Tetragonal Pt4NiAg from first principles

The starting structure is a calculated one from the Alexandria database (agm005905852).

How was it computed?
VASP relaxed the cell in r2SCAN, with PBE PAW potentials (Ni, Ag, Pt), a 450 eV cutoff, Gaussian smearing of 0.1 eV. That geometry also served for optB86b-vdW+SOC (VASP) and LAK (VASP). A copy was also relaxed with PBEsol (VASP).

Computing times, on virtual CPUs of a shared AMD EPYC server
Method | k-points | One run
r2SCAN (VASP) | 14×14×3 | not given
r2SCAN (GPAW) | 14×14×3 | 5.4 min on 8 CPUs
PBEsol (VASP) | 14×14×3 | not given
optB86b-vdW+SOC (VASP) | 14×14×3 | not given
LAK (VASP) | 14×14×3 | not given
One run is the wall time to compute the 6-atom cell from scratch, at fixed geometry with those k-points, plus any analysis of its bands, orbitals and charges, which differs between methods.

r2SCAN tends to overstate a metal's moments. The density of states is a broadened average over interpolated bands, and can be 20% or more from the value at the Fermi level itself. The spins were started parallel.

What does the calculation predict?
Property | r2SCAN | PBEsol | optB86b-vdW+SOC | LAK
Formation energy (eV/atom) | −0.065 | −0.023 | n/a | n/a
Spin moment per atom (μB) | 0.31 | 0.23 | 0.19 | 0.33
Volume per atom (Å³) | 14.88 | 14.49 | n/a | n/a
Density of states within 0.4 eV of E_F (states/eV per atom) | 0.90 | 1.21 | 1.18 | 0.75

It has no band gap in r2SCAN, and the states at the Fermi level are mainly Pt d.

What is known of its stability?
At 0 K, PBEsol finds no imaginary vibration at the zone centre. In r2SCAN an antiparallel order lies 5 meV per Ni atom lower.

Where are the atoms?
{"space_group": "P4/mmm (No. 123)", "abc_angstrom": [2.756, 2.756, 11.753], "angles": [90, 90, 90], "sites": [["Ni", "1a", 0, 0, 0], ["Ag", "1d", 0.5, 0.5, 0.5], ["Pt", "2g", 0, 0, 0.3191], ["Pt", "2h", 0.5, 0.5, 0.1464]]}